Relaxed structures: MgZn2Te3

Films of MgZn2Te3 with (100) faces were cut to different thicknesses. Each has the bulk's composition, and bare surfaces. Indices refer to the conventional cell of the ordered crystal (I-4m2). On the cubic axes of the simpler crystal in which Mg and Zn aren't told apart, (100) is of the type {110}. The in-plane lattice was held at the bulk's, and all atoms relaxed.

MgZn2Te3 (I-4m2), relaxed in HSE06:
{"group": "I-4m2", "cell": {"a": 4.41, "c": 18.858}, "sites": [["Mg", "2b", 0, 0, 0.5], ["Te", "2d", 0, 0.5, 0.75], ["Te", "4f", 0, 0.5, 0.0896], ["Zn", "4e", 0, 0, 0.1699]]}

MgZn2Te3 (I-4m2), relaxed in r2SCAN+D4:
{"group": "I-4m2", "cell": {"a": 4.375, "c": 18.743}, "sites": [["Mg", "2b", 0, 0, 0.5], ["Te", "2d", 0, 0.5, 0.75], ["Te", "4f", 0, 0.5, 0.0902], ["Zn", "4e", 0, 0, 0.1702]]}

The (100) surface of MgZn2Te3 (I-4m2), 4.4 Å film, relaxed in HSE06:
12
Lattice="18.9044 0 0 0 4.4027 0 0 0 15.18" pbc="T T F"
Te 1.471 0 6.1
Te 7.576 0 6.366
Te 13.868 0 6.363
Mg 0.288 2.201 7.161
Zn 6.489 2.201 7.278
Zn 12.843 2.201 7.37
Zn 3.39 0 7.81
Zn 15.941 0 7.902
Mg 9.74 0 8.019
Te 4.416 2.201 8.817
Te 17.028 2.201 8.814
Te 10.923 2.201 9.081

The (100) surface of MgZn2Te3 (I-4m2), 4.4 Å film, relaxed in PBEsol:
12
Lattice="18.7192 0 0 0 4.3601 0 0 0 15.18" pbc="T T F"
Te 1.481 0 6.142
Te 7.451 0 6.337
Te 13.747 0 6.324
Mg 0.296 2.18 7.241
Zn 6.41 2.18 7.289
Zn 12.733 2.18 7.332
Zn 3.374 0 7.848
Mg 9.656 0 7.939
Zn 15.77 0 7.891
Te 16.81 2.18 8.843
Te 4.388 2.18 8.856
Te 10.841 2.18 9.038

The (100) surface of MgZn2Te3 (I-4m2), 4.4 Å film, relaxed in r2SCAN:
12
Lattice="18.8129 0 0 0 4.3933 0 0 0 15.18" pbc="T T F"
Te 1.479 0 6.114
Te 7.514 0 6.365
Te 13.802 0 6.352
Mg 0.295 2.197 7.185
Zn 6.448 2.197 7.283
Zn 12.79 2.197 7.358
Zn 3.384 0 7.822
Zn 15.855 0 7.897
Mg 9.701 0 7.995
Te 4.396 2.197 8.828
Te 16.921 2.197 8.815
Te 10.885 2.197 9.066

The (100) surface of MgZn2Te3 (I-4m2), 4.4 Å film, relaxed in r2SCAN+D4:
12
Lattice="18.7419 0 0 0 4.3747 0 0 0 15.18" pbc="T T F"
Te 1.478 0 6.09
Te 13.745 0 6.347
Te 7.492 0 6.362
Mg 0.295 2.187 7.174
Zn 6.422 2.187 7.285
Zn 12.737 2.187 7.367
Zn 3.366 0 7.813
Zn 15.793 0 7.895
Mg 9.666 0 8.006
Te 4.374 2.187 8.833
Te 16.863 2.187 8.818
Te 10.849 2.187 9.09

The (100) surface of MgZn2Te3 (I-4m2), 6.5 Å film, relaxed in HSE06:
18
Lattice="18.9044 0 0 0 4.4027 0 0 0 17.3601" pbc="T T F"
Te 1.696 0 6.316
Te 7.722 0 6.285
Te 14.16 0 6.357
Mg 0.235 2.201 6.862
Zn 6.494 2.201 6.957
Zn 12.906 2.201 6.971
Zn 2.934 0 8.68
Mg 9.173 0 8.68
Zn 15.477 0 8.68
Te 4.521 2.201 8.68
Te 10.921 2.201 8.68
Te 17.055 2.201 8.68
Zn 6.494 2.201 10.403
Zn 12.906 2.201 10.389
Mg 0.235 2.201 10.498
Te 1.696 0 11.044
Te 14.16 0 11.003
Te 7.722 0 11.076

The (100) surface of MgZn2Te3 (I-4m2), 6.5 Å film, relaxed in PBEsol:
18
Lattice="18.7192 0 0 0 4.3601 0 0 0 17.3601" pbc="T T F"
Te 1.722 0 6.319
Te 7.625 0 6.282
Te 14.03 0 6.372
Mg 0.241 2.18 6.89
Zn 6.434 2.18 7.007
Zn 12.801 2.18 7.021
Zn 2.893 0 8.68
Mg 9.051 0 8.68
Zn 15.302 0 8.68
Te 4.456 2.18 8.68
Te 10.811 2.18 8.68
Te 16.855 2.18 8.68
Zn 12.801 2.18 10.339
Zn 6.434 2.18 10.354
Mg 0.241 2.18 10.471
Te 1.722 0 11.041
Te 14.03 0 10.988
Te 7.625 0 11.078

The (100) surface of MgZn2Te3 (I-4m2), 6.5 Å film, relaxed in r2SCAN:
18
Lattice="18.8129 0 0 0 4.3933 0 0 0 17.3601" pbc="T T F"
Te 1.701 0 6.315
Te 7.666 0 6.286
Te 14.093 0 6.364
Mg 0.236 2.197 6.859
Zn 6.463 2.197 6.981
Zn 12.862 2.197 6.998
Zn 2.914 0 8.68
Mg 9.122 0 8.68
Zn 15.397 0 8.68
Te 4.489 2.197 8.68
Te 10.872 2.197 8.68
Te 16.965 2.197 8.68
Zn 6.463 2.197 10.379
Zn 12.862 2.197 10.362
Mg 0.236 2.197 10.501
Te 1.701 0 11.046
Te 14.093 0 10.996
Te 7.666 0 11.074

The (100) surface of MgZn2Te3 (I-4m2), 6.5 Å film, relaxed in r2SCAN+D4:
18
Lattice="18.7419 0 0 0 4.3747 0 0 0 17.3601" pbc="T T F"
Te 1.703 0 6.312
Te 7.643 0 6.281
Te 14.044 0 6.362
Mg 0.232 2.187 6.856
Zn 6.437 2.187 6.98
Zn 12.809 2.187 6.998
Zn 2.899 0 8.68
Mg 9.08 0 8.68
Zn 15.334 0 8.68
Te 4.472 2.187 8.68
Te 10.828 2.187 8.68
Te 16.901 2.187 8.68
Zn 6.437 2.187 10.38
Zn 12.809 2.187 10.362
Mg 0.232 2.187 10.504
Te 1.703 0 11.049
Te 14.044 0 10.999
Te 7.643 0 11.079

The (100) surface of MgZn2Te3 (I-4m2), 8.7 Å film, relaxed in HSE06:
24
Lattice="18.9044 0 0 0 4.4027 0 0 0 19.5401" pbc="T T F"
Te 1.745 0 6.226
Te 7.711 0 6.213
Te 14.101 0 6.334
Mg 0.379 2.201 7.016
Zn 6.554 2.201 7.011
Zn 12.921 2.201 7.099
Zn 3.08 0 8.481
Mg 9.258 0 8.509
Zn 15.556 0 8.533
Te 4.609 2.201 8.748
Te 17.101 2.201 8.692
Te 10.96 2.201 8.814
Te 1.507 0 10.726
Te 7.649 0 10.848
Te 14.061 0 10.792
Zn 6.103 2.201 11.007
Mg 18.71 2.201 11.031
Zn 12.532 2.201 11.059
Zn 3.469 0 12.441
Mg 9.831 0 12.524
Zn 16.006 0 12.529
Te 4.649 2.201 13.206
Te 11.197 2.201 13.314
Te 17.163 2.201 13.327

The (100) surface of MgZn2Te3 (I-4m2), 8.7 Å film, relaxed in PBEsol:
24
Lattice="18.7192 0 0 0 4.3601 0 0 0 19.5401" pbc="T T F"
Te 1.775 0 6.23
Te 7.61 0 6.206
Te 13.948 0 6.371
Mg 0.43 2.18 7.112
Zn 6.493 2.18 7.05
Zn 12.801 2.18 7.171
Zn 3.062 0 8.478
Mg 9.138 0 8.508
Zn 15.385 0 8.549
Te 16.902 2.18 8.704
Te 4.561 2.18 8.763
Te 10.851 2.18 8.862
Te 1.491 0 10.679
Te 7.542 0 10.836
Te 13.921 0 10.777
Zn 6.026 2.18 10.992
Mg 18.497 2.18 11.032
Zn 12.421 2.18 11.062
Zn 3.441 0 12.369
Mg 9.789 0 12.428
Zn 15.853 0 12.49
Te 4.589 2.18 13.169
Te 11.134 2.18 13.31
Te 16.97 2.18 13.334

The (100) surface of MgZn2Te3 (I-4m2), 8.7 Å film, relaxed in r2SCAN:
24
Lattice="18.8129 0 0 0 4.3933 0 0 0 19.5401" pbc="T T F"
Te 1.763 0 6.228
Te 7.652 0 6.215
Te 14.03 0 6.345
Mg 0.391 2.197 7.019
Zn 6.52 2.197 7.028
Zn 12.873 2.197 7.123
Zn 3.066 0 8.491
Mg 9.202 0 8.513
Zn 15.472 0 8.541
Te 17.009 2.197 8.683
Te 4.583 2.197 8.754
Te 10.909 2.197 8.816
Te 1.503 0 10.724
Te 13.989 0 10.786
Te 7.603 0 10.857
Zn 6.065 2.197 10.999
Zn 12.472 2.197 11.049
Mg 18.609 2.197 11.028
Zn 3.467 0 12.417
Mg 9.797 0 12.521
Zn 15.927 0 12.512
Te 4.624 2.197 13.195
Te 11.17 2.197 13.312
Te 17.059 2.197 13.325

The (100) surface of MgZn2Te3 (I-4m2), 8.7 Å film, relaxed in r2SCAN+D4:
24
Lattice="18.7419 0 0 0 4.3747 0 0 0 19.5401" pbc="T T F"
Te 1.766 0 6.228
Te 7.622 0 6.212
Te 13.981 0 6.344
Mg 0.392 2.187 7.025
Zn 6.491 2.187 7.034
Zn 12.823 2.187 7.129
Zn 3.052 0 8.494
Mg 9.163 0 8.508
Zn 15.414 0 8.54
Te 16.948 2.187 8.69
Te 4.565 2.187 8.763
Te 10.865 2.187 8.82
Te 1.494 0 10.72
Te 7.577 0 10.85
Te 13.936 0 10.777
Zn 6.043 2.187 11
Zn 12.422 2.187 11.046
Mg 18.534 2.187 11.032
Zn 3.453 0 12.411
Mg 9.763 0 12.515
Zn 15.862 0 12.506
Te 4.61 2.187 13.196
Te 11.137 2.187 13.313
Te 16.993 2.187 13.328

The (100) surface of MgZn2Te3 (I-4m2), 10.9 Å film, relaxed in HSE06:
30
Lattice="18.9044 0 0 0 4.4027 0 0 0 21.7202" pbc="T T F"
Te 7.742 0 6.218
Te 1.781 0 6.281
Te 14.189 0 6.33
Mg 0.374 2.201 6.951
Zn 6.567 2.201 6.979
Zn 12.98 2.201 7.017
Mg 9.284 0 8.528
Zn 3.074 0 8.582
Zn 15.562 0 8.594
Te 17.105 2.201 8.628
Te 4.611 2.201 8.702
Te 10.99 2.201 8.688
Te 1.592 0 10.86
Te 7.703 0 10.86
Te 14.092 0 10.86
Zn 6.161 2.201 10.86
Zn 12.544 2.201 10.86
Mg 18.776 2.201 10.86
Te 4.611 2.201 13.018
Te 10.99 2.201 13.032
Zn 3.074 0 13.139
Zn 15.562 0 13.126
Te 17.105 2.201 13.092
Mg 9.284 0 13.192
Zn 6.567 2.201 14.741
Zn 12.98 2.201 14.703
Mg 0.374 2.201 14.769
Te 1.781 0 15.439
Te 14.189 0 15.39
Te 7.742 0 15.502

The (100) surface of MgZn2Te3 (I-4m2), 10.9 Å film, relaxed in PBEsol:
30
Lattice="18.7192 0 0 0 4.3601 0 0 0 21.7202" pbc="T T F"
Te 7.638 0 6.231
Te 1.816 0 6.311
Te 14.057 0 6.368
Mg 0.405 2.18 7.035
Zn 6.504 2.18 7.039
Zn 12.872 2.18 7.081
Mg 9.174 0 8.536
Zn 3.05 0 8.61
Zn 15.386 0 8.624
Te 16.903 2.18 8.643
Te 4.561 2.18 8.735
Te 10.889 2.18 8.717
Te 1.593 0 10.86
Te 7.607 0 10.86
Te 13.944 0 10.86
Zn 6.097 2.18 10.86
Zn 12.424 2.18 10.86
Mg 18.574 2.18 10.86
Te 4.561 2.18 12.986
Te 10.889 2.18 13.004
Zn 3.05 0 13.111
Zn 15.386 0 13.096
Te 16.903 2.18 13.077
Mg 9.174 0 13.184
Zn 12.872 2.18 14.639
Mg 0.405 2.18 14.686
Zn 6.504 2.18 14.681
Te 1.816 0 15.409
Te 14.057 0 15.352
Te 7.638 0 15.49

The (100) surface of MgZn2Te3 (I-4m2), 10.9 Å film, relaxed in r2SCAN:
30
Lattice="18.8129 0 0 0 4.3933 0 0 0 21.7202" pbc="T T F"
Te 7.684 0 6.222
Te 1.795 0 6.288
Te 14.118 0 6.344
Mg 0.383 2.197 6.959
Zn 6.536 2.197 7.002
Zn 12.932 2.197 7.048
Mg 9.233 0 8.53
Zn 3.062 0 8.591
Zn 15.479 0 8.603
Te 17.012 2.197 8.626
Te 4.587 2.197 8.712
Te 10.943 2.197 8.698
Te 1.59 0 10.86
Te 7.654 0 10.86
Te 14.023 0 10.86
Zn 6.126 2.197 10.86
Zn 12.488 2.197 10.86
Mg 18.678 2.197 10.86
Te 4.587 2.197 13.008
Te 10.943 2.197 13.023
Zn 3.062 0 13.129
Zn 15.479 0 13.117
Te 17.012 2.197 13.095
Mg 9.233 0 13.19
Zn 6.536 2.197 14.718
Zn 12.932 2.197 14.673
Mg 0.383 2.197 14.761
Te 1.795 0 15.432
Te 14.118 0 15.376
Te 7.684 0 15.498

The (100) surface of MgZn2Te3 (I-4m2), 10.9 Å film, relaxed in r2SCAN+D4:
30
Lattice="18.7419 0 0 0 4.3747 0 0 0 21.7202" pbc="T T F"
Te 7.657 0 6.224
Te 1.798 0 6.293
Te 14.069 0 6.349
Mg 0.381 2.187 6.965
Zn 6.508 2.187 7.01
Zn 12.88 2.187 7.056
Mg 9.194 0 8.531
Zn 3.049 0 8.599
Zn 15.418 0 8.61
Te 16.948 2.187 8.633
Te 4.569 2.187 8.722
Te 10.899 2.187 8.705
Te 1.583 0 10.86
Te 7.63 0 10.86
Te 13.969 0 10.86
Zn 6.107 2.187 10.86
Zn 12.439 2.187 10.86
Mg 18.607 2.187 10.86
Te 4.569 2.187 12.998
Te 10.899 2.187 13.015
Zn 3.049 0 13.121
Zn 15.418 0 13.111
Te 16.948 2.187 13.087
Mg 9.194 0 13.189
Zn 6.508 2.187 14.71
Zn 12.88 2.187 14.664
Mg 0.381 2.187 14.755
Te 1.798 0 15.428
Te 14.069 0 15.371
Te 7.657 0 15.496
